Relaxed structures: AgInSe2

Biaxial strain was applied to AgInSe2 in the (001) plane. Positive strain is tensile. The atoms and the rest of the lattice relaxed, so that the only stress is the imposed one.

AgInSe2 (I-42d), -2% biaxial strain in the (001) plane, relaxed in PBEsol (our DFT code):
{"group": "I-42d", "cell": {"a": 5.94, "c": 12.235}, "sites": [["Ag", "4a", 0, 0, 0], ["In", "4b", 0, 0, 0.5], ["Se", "8d", 0.2484, 0.75, 0.125]]}

AgInSe2 (I-42d), -2% biaxial strain in the (001) plane, relaxed in LDA (CP2K):
{"group": "I-42d", "cell": {"a": 5.891, "c": 12.167}, "sites": [["Ag", "4a", 0, 0, 0], ["In", "4b", 0, 0, 0.5], ["Se", "8d", 0.2471, 0.75, 0.125]]}

AgInSe2 (I-42d), -1% biaxial strain in the (001) plane, relaxed in PBEsol (our DFT code):
{"group": "I-42d", "cell": {"a": 6.001, "c": 12.058}, "sites": [["Ag", "4a", 0, 0, 0], ["In", "4b", 0, 0, 0.5], ["Se", "8d", 0.249, 0.75, 0.125]]}

AgInSe2 (I-42d), -1% biaxial strain in the (001) plane, relaxed in LDA (CP2K):
{"group": "I-42d", "cell": {"a": 5.951, "c": 11.99}, "sites": [["Ag", "4a", 0, 0, 0], ["In", "4b", 0, 0, 0.5], ["Se", "8d", 0.2477, 0.75, 0.125]]}

AgInSe2 (I-42d), +1% biaxial strain in the (001) plane, relaxed in PBEsol (our DFT code):
{"group": "I-42d", "cell": {"a": 6.122, "c": 11.702}, "sites": [["Ag", "4a", 0, 0, 0], ["In", "4b", 0, 0, 0.5], ["Se", "8d", 0.2496, 0.75, 0.625]]}

AgInSe2 (I-42d), +1% biaxial strain in the (001) plane, relaxed in LDA (CP2K):
{"group": "I-42d", "cell": {"a": 6.071, "c": 11.632}, "sites": [["Ag", "4a", 0, 0, 0], ["In", "4b", 0, 0, 0.5], ["Se", "8d", 0.2489, 0.75, 0.125]]}

AgInSe2 (I-42d), +2% biaxial strain in the (001) plane, relaxed in PBEsol (our DFT code):
{"group": "I-42d", "cell": {"a": 6.183, "c": 11.519}, "sites": [["Ag", "4a", 0, 0, 0], ["In", "4b", 0, 0, 0.5], ["Se", "8d", 0.2489, 0.75, 0.625]]}

AgInSe2 (I-42d), +2% biaxial strain in the (001) plane, relaxed in r2SCAN (our DFT code):
{"group": "I-42d", "cell": {"a": 6.274, "c": 11.507}, "sites": [["Ag", "4a", 0, 0, 0], ["In", "4b", 0, 0, 0.5], ["Se", "8d", 0.2417, 0.75, 0.625]]}

AgInSe2 (I-42d), +2% biaxial strain in the (001) plane, relaxed in LDA (CP2K):
{"group": "I-42d", "cell": {"a": 6.132, "c": 11.45}, "sites": [["Ag", "4a", 0, 0, 0], ["In", "4b", 0, 0, 0.5], ["Se", "8d", 0.2495, 0.75, 0.125]]}

AgInSe2 (I-42d), +2% biaxial strain in the (001) plane, other dimensions held, relaxed in PBEsol (our DFT code):
{"group": "I-42d", "cell": {"a": 6.183, "c": 11.881}, "sites": [["Ag", "4a", 0, 0, 0], ["In", "4b", 0, 0, 0.5], ["Se", "8d", 0.2483, 0.75, 0.625]]}

AgInSe2 (I-42d), +2% biaxial strain in the (001) plane, other dimensions held, relaxed in LDA (CP2K):
{"group": "I-42d", "cell": {"a": 6.132, "c": 11.812}, "sites": [["Ag", "4a", 0, 0, 0], ["In", "4b", 0, 0, 0.5], ["Se", "8d", 0.2499, 0.75, 0.125]]}
